Crystal record: RbPbFeF5 (Imma)

The starting structure is that of CsPdNiF5 (Imma), with Ni replaced by Fe, Pd replaced by Pb, and Cs replaced by Rb.

VASP relaxed the atoms and the lattice in PBE+U, with PBE PAW potentials (F, Fe_pv, Rb_sv, Pb_d), a 520 eV cutoff, Gaussian smearing of 0.05 eV, U = 5.3 eV on Fe d and 5×5×5 k-points along the computed cell's own vectors. r2SCAN was run once at that geometry, with no U, from the same starting spins. The spins are collinear and spin–orbit coupling is left out, so no moment has an orbital part. An atom's moment is the part within a sphere round it, so the atoms' moments needn't add up to the cell's. In a test, such moments on V to Ni lay typically 0.2 to 0.4 μB from measured ordered moments. In a test, a search of spin orders like the one below ended with antiparallel spins for three in four known antiferromagnets, and with parallel ones for seven in eight ferromagnets.

Computing times, on virtual CPUs of a shared server
Method | k-points | Work | Runs | Total CPU time
PBE+U (VASP) | 5×5×5 | 1 cell of 16 atoms, relaxed | 6 | 25 h
r2SCAN (VASP) | 5×5×5 | 1 cell of 16 atoms, fixed geometry | 1 | 2.1 h
A total includes any relaxation, mostly from another method's geometry, and further runs for band edges, spin states, other properties or references, whose cells and meshes can differ.

A machine-learned potential finds that the relaxed structure, once disturbed, distorts and gains about 11 meV per atom or more. The atoms moved far, or the cell changed much in shape, as it relaxed. So its bonds may not be those of the starting structure. In a metal, r2SCAN tends to overstate moments. The PBE+U formation energy is against the pure elements, each relaxed by the same method but with no U on Fe. It includes the fitted corrections of Wang et al. (2021) that the Materials Project uses: −0.462 eV for each F and −2.256 eV for each Fe. In a test on known compounds, such values lay typically 0.05 eV per atom from measured enthalpies, and over 0.18 in one case of ten. It doesn't show whether the crystal is stable against other compounds.

The crystal is orthorhombic (Imma). Its 16-atom cell in POSCAR format:
RbPbFeF5
1.0
-3.1991 3.9358 6.3102
3.1991 -3.9358 6.3102
3.1991 3.9358 -6.3102
F Fe Rb Pb
10 2 2 2
Direct
0.9306 0.6648 0.8109
0.0694 0.8803 0.7342
0.6462 0.3352 0.7658
0.3538 0.1197 0.6891
0.0694 0.3352 0.1891
0.9306 0.1197 0.2658
0.2848 0.0348 0.25
0.7152 0.9652 0.75
0.6462 0.8803 0.3109
0.3538 0.6648 0.2342
0.5 0 0.5
0 0 0
0.3168 0.5668 0.75
0.6832 0.4332 0.25
0 0 0.5
0 0.5 0

Spin moments in μB, in the same order of atoms:
PBE+U: 0.05 0.05 0.05 0.05 0.05 0.05 0.10 0.10 0.05 0.05 4.21 4.21 0.00 0.00 0.01 0.01
r2SCAN: 0.07 0.07 0.07 0.07 0.07 0.07 0.12 0.12 0.07 0.07 4.10 4.10 0.00 0.00 0.01 0.01

Property | Method and value
Net spin moment of the 16-atom cell | PBE+U gives 9.20 μB, r2SCAN gives 9.20 μB
Formation energy | PBE+U gives −2.632 eV/atom
Volume | PBE+U gives 19.86 Å³ per atom

In PBE+U the state given has parallel spins, and no gap or one of under 0.1 eV. Its spins started with sizes of 5 μB on Fe. The crystal was first relaxed from a start with parallel spins, and one other pattern of signs was then tried at that geometry. The first state is the one given. The other had antiparallel spins that cancel, and lay 33 meV per atom of Fe above it. An order that wasn't tried may lie lower. The relaxation kept the symmetry of the atoms and their starting spins. Any distortions of under 0.02 Å were then averaged out.